Relaxed structures: TiMoSeTe3

In TiMoSeTe3, every Mo atom was replaced by Zr, Sn or W. Each began in the structure of TiMoSeTe3, and the atoms and the lattice relaxed within its symmetry.

TiMoSeTe3 (P3m1), relaxed in r2SCAN+rVV10 (our DFT code):
{"group": "P3m1", "cell": {"a": 3.57, "c": 13.763}, "sites": [["Mo", "1c", "2/3", "1/3", 0.7392], ["Se", "1b", "1/3", "2/3", 0.6264], ["Te", "1b", "1/3", "2/3", 0.8701], ["Te", "1c", "2/3", "1/3", 0.1229], ["Te", "1c", "2/3", "1/3", 0.3866], ["Ti", "1b", "1/3", "2/3", 0.2549]]}

TiMoSeTe3 (P3m1), relaxed in rVV10 (our DFT code):
{"group": "P3m1", "cell": {"a": 3.615, "c": 13.795}, "sites": [["Mo", "1c", "2/3", "1/3", 0.739], ["Se", "1b", "1/3", "2/3", 0.6244], ["Te", "1b", "1/3", "2/3", 0.8722], ["Te", "1c", "2/3", "1/3", 0.1211], ["Te", "1c", "2/3", "1/3", 0.3884], ["Ti", "1b", "1/3", "2/3", 0.2548]]}

TiMoSeTe3 (P3m1), relaxed in LDA (GPAW):
{"group": "P3m1", "cell": {"a": 3.446, "c": 13.429}, "sites": [["Mo", "1c", "2/3", "1/3", 0.7398], ["Se", "1b", "1/3", "2/3", 0.6232], ["Te", "1b", "1/3", "2/3", 0.875], ["Te", "1c", "2/3", "1/3", 0.1166], ["Te", "1c", "2/3", "1/3", 0.3915], ["Ti", "1b", "1/3", "2/3", 0.2539]]}

TiZrSeTe3 (P3m1), relaxed in rVV10 (our DFT code):
{"group": "P3m1", "cell": {"a": 3.829, "c": 13.631}, "sites": [["Se", "1b", "1/3", "2/3", 0.6187], ["Te", "1b", "1/3", "2/3", 0.8801], ["Te", "1c", "2/3", "1/3", 0.1255], ["Te", "1c", "2/3", "1/3", 0.3853], ["Ti", "1b", "1/3", "2/3", 0.2553], ["Zr", "1c", "2/3", "1/3", 0.7351]]}

TiZrSeTe3 (P3m1), relaxed in LDA (GPAW):
{"group": "P3m1", "cell": {"a": 3.688, "c": 13.031}, "sites": [["Se", "1b", "1/3", "2/3", 0.6152], ["Te", "1b", "1/3", "2/3", 0.8841], ["Te", "1c", "2/3", "1/3", 0.1221], ["Te", "1c", "2/3", "1/3", 0.3882], ["Ti", "1b", "1/3", "2/3", 0.2553], ["Zr", "1c", "2/3", "1/3", 0.735]]}

TiSnSeTe3 (P3m1), unstable to distortion according to a learned potential, relaxed in rVV10 (our DFT code):
{"group": "P3m1", "cell": {"a": 3.892, "c": 13.258}, "sites": [["Se", "1b", "1/3", "2/3", 0.6032], ["Sn", "1c", "2/3", "1/3", 0.7318], ["Te", "1b", "1/3", "2/3", 0.8971], ["Te", "1c", "2/3", "1/3", 0.1256], ["Te", "1c", "2/3", "1/3", 0.3861], ["Ti", "1b", "1/3", "2/3", 0.2562]]}

TiSnSeTe3 (P3m1), unstable to distortion according to a learned potential, relaxed in LDA (GPAW):
{"group": "P3m1", "cell": {"a": 3.77, "c": 12.413}, "sites": [["Se", "1b", "1/3", "2/3", 0.6003], ["Sn", "1c", "2/3", "1/3", 0.736], ["Te", "1b", "1/3", "2/3", 0.9027], ["Te", "1c", "2/3", "1/3", 0.1193], ["Te", "1c", "2/3", "1/3", 0.3876], ["Ti", "1b", "1/3", "2/3", 0.2541]]}

TiWSeTe3 (P3m1), relaxed in r2SCAN+rVV10 (our DFT code):
{"group": "P3m1", "cell": {"a": 3.561, "c": 13.825}, "sites": [["Se", "1b", "1/3", "2/3", 0.6267], ["Te", "1b", "1/3", "2/3", 0.8701], ["Te", "1c", "2/3", "1/3", 0.123], ["Te", "1c", "2/3", "1/3", 0.386], ["Ti", "1b", "1/3", "2/3", 0.2547], ["W", "1c", "2/3", "1/3", 0.7394]]}

TiWSeTe3 (P3m1), relaxed in rVV10 (our DFT code):
{"group": "P3m1", "cell": {"a": 3.606, "c": 13.873}, "sites": [["Se", "1b", "1/3", "2/3", 0.6248], ["Te", "1b", "1/3", "2/3", 0.8722], ["Te", "1c", "2/3", "1/3", 0.1212], ["Te", "1c", "2/3", "1/3", 0.3878], ["Ti", "1b", "1/3", "2/3", 0.2546], ["W", "1c", "2/3", "1/3", 0.7393]]}

TiWSeTe3 (P3m1), relaxed in LDA (GPAW):
{"group": "P3m1", "cell": {"a": 3.442, "c": 13.504}, "sites": [["Se", "1b", "1/3", "2/3", 0.6233], ["Te", "1b", "1/3", "2/3", 0.8751], ["Te", "1c", "2/3", "1/3", 0.1171], ["Te", "1c", "2/3", "1/3", 0.3908], ["Ti", "1b", "1/3", "2/3", 0.2538], ["W", "1c", "2/3", "1/3", 0.74]]}

TiZrSeTe3 (P3m1), held on the lattice of TiMoSeTe3, relaxed in r2SCAN+rVV10 (our DFT code):
{"group": "P3m1", "cell": {"a": 3.569, "c": 13.762}, "sites": [["Se", "1b", "1/3", "2/3", 0.6162], ["Te", "1b", "1/3", "2/3", 0.8823], ["Te", "1c", "2/3", "1/3", 0.1239], ["Te", "1c", "2/3", "1/3", 0.3869], ["Ti", "1b", "1/3", "2/3", 0.2553], ["Zr", "1c", "2/3", "1/3", 0.7354]]}

TiZrSeTe3 (P3m1), held on the lattice of TiMoSeTe3, relaxed in rVV10 (our DFT code):
{"group": "P3m1", "cell": {"a": 3.615, "c": 13.795}, "sites": [["Se", "1b", "1/3", "2/3", 0.6141], ["Te", "1b", "1/3", "2/3", 0.8841], ["Te", "1c", "2/3", "1/3", 0.1227], ["Te", "1c", "2/3", "1/3", 0.3889], ["Ti", "1b", "1/3", "2/3", 0.2557], ["Zr", "1c", "2/3", "1/3", 0.7345]]}

TiZrSeTe3 (P3m1), held on the lattice of TiMoSeTe3, relaxed in LDA (GPAW):
{"group": "P3m1", "cell": {"a": 3.446, "c": 13.432}, "sites": [["Se", "1b", "1/3", "2/3", 0.6101], ["Te", "1b", "1/3", "2/3", 0.8901], ["Te", "1c", "2/3", "1/3", 0.1184], ["Te", "1c", "2/3", "1/3", 0.3923], ["Ti", "1b", "1/3", "2/3", 0.255], ["Zr", "1c", "2/3", "1/3", 0.7341]]}
